Relaxed structures: TiNbGe

The crystal structure of TiNbGe was changed from P-62m to I4/mmm or P4/nmm. The composition was held, and the atoms and the lattice relaxed within each structure's symmetry.

TiNbGe (P-62m), relaxed in optB88-vdW (VASP):
{"group": "P-62m", "cell": {"a": 6.936, "c": 3.612}, "sites": [["Ge", "1b", 0, 0, 0.5], ["Ge", "2c", "1/3", "2/3", 0], ["Nb", "3g", 0, 0.416, 0.5], ["Ti", "3f", 0, 0.744, 0]]}

TiNbGe (P-62m), relaxed in SOGGA (VASP):
{"group": "P-62m", "cell": {"a": 6.834, "c": 3.552}, "sites": [["Ge", "1b", 0, 0, 0.5], ["Ge", "2c", "1/3", "2/3", 0], ["Nb", "3g", 0, 0.4145, 0.5], ["Ti", "3f", 0, 0.7448, 0]]}

TiNbGe (P-62m), relaxed in MS2 (VASP):
{"group": "P-62m", "cell": {"a": 6.881, "c": 3.566}, "sites": [["Ge", "1b", 0, 0, 0.5], ["Ge", "2c", "1/3", "2/3", 0], ["Nb", "3g", 0, 0.4158, 0.5], ["Ti", "3f", 0, 0.7441, 0]]}

TiNbGe (I4/mmm), relaxed in optB88-vdW (VASP):
{"group": "I4/mmm", "cell": {"a": 3.803, "c": 14.349}, "sites": [["Ge", "4e", 0, 0, 0.3553], ["Nb", "4c", 0, 0.5, 0], ["Ti", "4e", 0, 0, 0.1734]]}

TiNbGe (I4/mmm), relaxed in MS2 (VASP):
{"group": "I4/mmm", "cell": {"a": 3.753, "c": 14.243}, "sites": [["Ge", "4e", 0, 0, 0.3574], ["Nb", "4c", 0, 0.5, 0], ["Ti", "4e", 0, 0, 0.1753]]}

TiNbGe (P4/nmm), relaxed in optB88-vdW (VASP):
{"group": "P4/nmm", "origin": 2, "cell": {"a": 3.663, "c": 7.434}, "sites": [["Ge", "2c", 0.25, 0.25, 0.2638], ["Nb", "2c", 0.25, 0.25, 0.6299], ["Ti", "2a", 0.25, 0.75, 0]]}

TiNbGe (P4/nmm), relaxed in SOGGA (VASP):
{"group": "P4/nmm", "origin": 2, "cell": {"a": 3.607, "c": 7.308}, "sites": [["Ge", "2c", 0.25, 0.25, 0.2639], ["Nb", "2c", 0.25, 0.25, 0.6304], ["Ti", "2a", 0.25, 0.75, 0]]}

TiNbGe (P4/nmm), relaxed in MS2 (VASP):
{"group": "P4/nmm", "origin": 2, "cell": {"a": 3.637, "c": 7.324}, "sites": [["Ge", "2c", 0.25, 0.25, 0.2645], ["Nb", "2c", 0.25, 0.25, 0.6307], ["Ti", "2a", 0.25, 0.75, 0]]}
